Monoclinic Hf2PtSeS3Te2 from first principles

Hf2PtSeS3Te2 was built from Hf2PtSe4Te2 (Cm; itself made from HfSe2 by substitution) by replacing 75% of the Se by S in an ordered pattern.

How was it computed?
We optimised the atoms and lattice with plane-wave r2SCAN+D3(BJ) in our DFT code, keeping the symmetry. We then ran the hybrid HSE06+D3(BJ) (our DFT code) on the result. For comparison we relaxed it with rVV10 (our DFT code).

Computing times, on virtual CPUs of a shared Intel Xeon server
Method | k-points | One run
r2SCAN+D3(BJ) (our DFT code) | 8×5×8 | 4.1 min on 6 CPUs
r2SCAN+D3(BJ) (VASP) | 8×5×8 | not given
rVV10 (our DFT code) | 8×5×8 | 2.8 min on 4 CPUs
HSE06+D3(BJ) (our DFT code) | 4×3×4 | 5.7 min on 2 CPUs
One run is the wall time to compute the 9-atom cell from scratch, at fixed geometry with those k-points, plus any analysis of its bands, orbitals and charges, which differs between methods.

Spin-orbit coupling is left out of the properties listed below, though the crystal holds Pt and Te. The formation energy's elemental references include the S8 molecule. The density of states is a broadened average over interpolated bands, and can be 20% or more from the value at the Fermi level itself.

Where are the atoms?
The crystal is monoclinic (Cm). Its primitive cell in fractional coordinates:
a, b, c = 3.737, 6.257, 9.514 Å; α, β, γ = 86.83°, 101.33°, 90°
S 0.4446 0.203 0.8892
S 0.2217 0.775 0.4435
S 0.5506 0.799 0.1012
Se 0.8985 0.7068 0.7969
Te 0.7819 0.2744 0.5637
Te 0.0969 0.2906 0.1939
Hf 0.344 0.9605 0.688
Hf 0.6656 0.9915 0.3313
Pt 0.9962 0.9994 0.9923

What does the calculation predict?
Band gap (eV): r2SCAN+D3(BJ) gives 0.11, HSE06+D3(BJ) gives 0.50, rVV10 gives 0.00
Formation energy (eV/atom): r2SCAN+D3(BJ) gives −1.073, rVV10 gives −0.918
Volume per atom (Å³): r2SCAN+D3(BJ) gives 24.19, rVV10 gives 24.84
Density of states within 0.4 eV of E_F (states/eV per atom): rVV10 gives 0.35

What is known of its stability?
Its r2SCAN+D3(BJ) energy of mixing from Hf2PtSe4Te2 and Hf2PtS4Te2 in the Cm structure is +6 meV/atom.